Relaxed structures: Cd3MnTe4

In Cd3MnTe4, one Te atom in 16 (next to 3 Cd and 1 Mn) was replaced by Sb, I or Bi. All runs used one cell of 32 atoms, in which the atoms and the lattice relaxed.

Cd3MnTe4 (Pmm2), spin-polarized, relaxed in r2SCAN:
{"group": "Pmm2", "cell": {"a": 4.595, "b": 9.194, "c": 6.488}, "sites": [["Cd", "1c", 0.5, 0, 0.5019], ["Cd", "2g", 0, 0.2544, 0.0001], ["Mn", "1d", 0.5, 0.5, 0.4978], ["Te", "1a", 0, 0, 0.2464], ["Te", "1b", 0, 0.5, 0.2664], ["Te", "2h", 0.5, 0.2576, 0.7437]]}

Cd3MnTe4 (Pmm2), spin-polarized, relaxed in PBEsol:
{"group": "Pmm2", "cell": {"a": 4.532, "b": 9.075, "c": 6.391}, "sites": [["Cd", "1c", 0.5, 0, 0.4968], ["Cd", "2g", 0, 0.2559, 0.9997], ["Mn", "1d", 0.5, 0.5, 0.504], ["Te", "1a", 0, 0, 0.7546], ["Te", "1b", 0, 0.5, 0.7275], ["Te", "2h", 0.5, 0.2606, 0.2589]]}

Sb substituting for Te (next to 3 Cd and 1 Mn) in Cd3MnTe4 (Pmm2), 1 in 16, spin-polarized, relaxed in r2SCAN:
32
Lattice="-9.2239 0 0 4.612 9.1517 6.5578 4.612 9.075 -6.4481" pbc="T T T"
Te 0.003 9.106 -4.848
Te 4.609 9.106 -4.848
Cd -2.306 9.086 -3.211
Cd 2.306 9.091 -3.2
Sb -2.306 2.407 -1.681
Te -6.918 2.311 -1.616
Te -2.306 6.689 -1.617
Te 2.306 6.732 -1.624
Te -2.306 11.434 -1.593
Te 2.306 11.432 -1.588
Te 2.306 15.855 -1.536
Cd -4.549 2.381 -0.045
Cd -0.063 2.381 -0.045
Cd -4.624 6.759 0.044
Cd 0.012 6.759 0.044
Cd 0 11.396 0.058
Cd 4.612 11.396 0.058
Cd -0.006 15.93 0.105
Cd 4.618 15.93 0.105
Te -4.599 9.078 1.655
Te -0.013 9.078 1.655
Te -4.628 4.553 1.812
Te 0.016 4.553 1.812
Te -0.006 13.638 1.823
Te 4.618 13.638 1.823
Mn 2.306 13.734 3.241
Mn -2.306 4.586 3.273
Mn 2.306 4.612 3.303
Cd -2.306 9.139 3.325
Cd 2.306 9.26 3.291
Mn -2.306 13.658 3.343
Te 2.306 6.845 4.887

Sb substituting for Te (next to 3 Cd and 1 Mn) in Cd3MnTe4 (Pmm2), 1 in 16, spin-polarized, relaxed in PBEsol:
32
Lattice="-9.1021 0 0 4.5511 9.0401 6.4393 4.5511 8.9614 -6.3275" pbc="T T T"
Te 0.005 8.998 -4.774
Te 4.546 8.998 -4.774
Cd -2.276 8.982 -3.15
Cd 2.276 8.976 -3.134
Sb -2.276 2.458 -1.709
Te -6.827 2.305 -1.607
Te -2.276 6.599 -1.6
Te 2.276 6.62 -1.61
Te -2.276 11.325 -1.574
Te 2.276 11.315 -1.573
Te 2.276 15.626 -1.519
Te 6.827 15.679 -1.538
Cd -4.479 2.364 -0.06
Cd -0.072 2.364 -0.06
Cd -4.564 6.664 0.047
Cd 0.013 6.664 0.047
Cd 0.003 11.262 0.066
Cd 4.548 11.262 0.066
Cd -0.002 15.708 0.119
Cd 4.553 15.708 0.119
Te -4.55 8.961 1.633
Te -0.001 8.961 1.633
Te -4.569 4.488 1.816
Te 0.018 4.488 1.816
Te 0 13.458 1.844
Te 4.551 13.458 1.844
Mn -2.276 4.528 3.198
Mn 2.276 4.553 3.229
Mn 2.276 13.599 3.17
Cd -2.276 9.019 3.269
Cd 2.276 9.143 3.282
Mn -2.276 13.49 3.271

I substituting for Te (next to 3 Cd and 1 Mn) in Cd3MnTe4 (Pmm2), 1 in 16, spin-polarized, relaxed in r2SCAN:
32
Lattice="-9.2403 0 0 4.6201 9.2403 6.5159 4.6201 9.2461 -6.524" pbc="T T T"
Te 0.009 9.23 -4.914
Te 4.611 9.23 -4.914
Mn 2.31 4.665 -3.281
Cd -2.31 9.228 -3.253
Mn 6.93 13.876 -3.257
Cd 2.31 9.263 -3.233
Te -2.31 6.849 -1.678
Te 2.31 6.877 -1.677
Te -2.31 11.624 -1.706
Te 2.31 11.64 -1.681
Te 2.31 16.09 -1.677
Te 6.93 16.079 -1.633
Cd -4.621 6.911 -0.023
Cd 0.001 6.911 -0.023
Cd -0.008 11.622 -0.038
Cd 4.628 11.622 -0.038
Cd 0.024 16.114 0.003
Cd 4.596 16.114 0.003
Cd -4.826 2.374 0.148
Cd 0.206 2.374 0.148
Te -4.587 9.269 1.575
Te -0.033 9.269 1.575
Te -0.003 13.852 1.742
Te 4.623 13.852 1.742
Te -4.62 4.673 1.757
Te 0 4.673 1.757
Cd 2.31 8.997 3.093
Mn 2.31 13.929 3.19
Mn -2.31 4.617 3.253
Cd -2.31 9.199 3.276
Te -2.31 11.633 4.786
I 2.31 11.613 4.839

I substituting for Te (next to 3 Cd and 1 Mn) in Cd3MnTe4 (Pmm2), 1 in 16, spin-polarized, relaxed in PBEsol:
32
Lattice="-9.0799 0 0 4.5399 9.1006 6.4168 4.5399 9.1005 -6.4167" pbc="T T T"
Te 0.011 9.084 -4.839
Te 4.529 9.084 -4.839
Cd -2.27 9.084 -3.188
Cd 2.27 9.123 -3.164
Te -2.27 6.713 -1.671
Te 2.27 6.747 -1.665
Te -2.27 11.467 -1.686
Te 2.27 11.49 -1.666
Te 2.27 15.804 -1.666
I -2.27 2.334 -1.645
Te 6.81 15.792 -1.621
Cd -4.538 6.796 -0.02
Cd -0.002 6.796 -0.02
Cd -0.006 11.473 -0.025
Cd 4.546 11.473 -0.025
Cd 0.025 15.849 0.011
Cd 4.515 15.849 0.011
Cd -4.743 2.355 0.142
Cd 0.203 2.355 0.142
Te -4.505 9.132 1.552
Te -0.035 9.132 1.552
Te -4.54 4.606 1.762
Te 0 4.606 1.762
Te 0.002 13.645 1.763
Te 4.538 13.645 1.763
Cd 2.27 8.868 3.067
Mn -2.27 4.542 3.175
Mn 2.27 4.551 3.19
Mn 2.27 13.676 3.158
Mn 6.81 13.701 3.167
Cd -2.27 9.057 3.251
Te -2.27 11.489 4.688

Bi substituting for Te (next to 3 Cd and 1 Mn) in Cd3MnTe4 (Pmm2), 1 in 16, spin-polarized, relaxed in r2SCAN:
32
Lattice="-9.1744 0 0 4.5872 9.2042 6.5823 4.5872 9.1363 -6.4854" pbc="T T T"
Te 0.001 9.151 -4.868
Te 4.587 9.151 -4.868
Mn -6.881 4.546 -3.227
Cd 2.294 9.145 -3.203
Cd -2.294 9.163 -3.204
Mn 2.294 13.75 -3.18
Mn 6.881 13.772 -3.16
Te -2.294 6.761 -1.651
Te -6.881 2.318 -1.634
Te 2.294 6.773 -1.638
Te -2.294 11.517 -1.612
Te 2.294 11.504 -1.61
Te 2.294 15.962 -1.559
Cd -4.555 2.383 0.027
Cd -0.032 2.383 0.027
Cd -4.586 6.804 0.031
Cd -0.001 6.804 0.031
Cd 0 11.465 0.057
Cd 4.587 11.465 0.057
Cd -0.01 16.029 0.096
Cd 4.597 16.029 0.096
Te -4.567 9.129 1.635
Te -0.02 9.129 1.635
Te -4.599 4.599 1.814
Te 0.012 4.599 1.814
Te -0.022 13.73 1.798
Te 4.609 13.73 1.798
Mn 2.294 13.88 3.204
Cd -2.294 9.18 3.329
Cd 2.294 9.244 3.284
Bi 2.294 11.627 4.84
Te 2.294 6.865 4.906

Bi substituting for Te (next to 3 Cd and 1 Mn) in Cd3MnTe4 (Pmm2), 1 in 16, spin-polarized, relaxed in PBEsol:
32
Lattice="-9.0794 0 0 4.5397 9.0689 6.4678 4.5397 8.9951 -6.3631" pbc="T T T"
Te 0.002 9.018 -4.786
Te 4.538 9.018 -4.786
Cd -2.27 9.011 -3.144
Cd 2.27 9.006 -3.141
Bi -2.27 2.47 -1.744
Te -6.81 2.307 -1.62
Te -2.27 6.621 -1.618
Te 2.27 6.643 -1.618
Te -2.27 11.365 -1.593
Te 2.27 11.354 -1.588
Te 6.81 15.733 -1.551
Te 2.27 15.688 -1.531
Cd -4.505 2.366 0.002
Cd -0.035 2.366 0.002
Cd -4.545 6.683 0.04
Cd 0.006 6.683 0.04
Cd 0 11.301 0.058
Cd 4.54 11.301 0.058
Cd -0.006 15.768 0.112
Cd 4.546 15.768 0.112
Te -4.525 8.989 1.617
Te -0.015 8.989 1.617
Te -4.555 4.522 1.832
Te 0.015 4.522 1.832
Te -0.019 13.509 1.822
Te 4.559 13.509 1.822
Mn 2.27 13.702 3.118
Mn -2.27 4.546 3.231
Mn 2.27 4.57 3.256
Cd -2.27 9.041 3.283
Cd 2.27 9.116 3.251
Mn -2.27 13.541 3.291
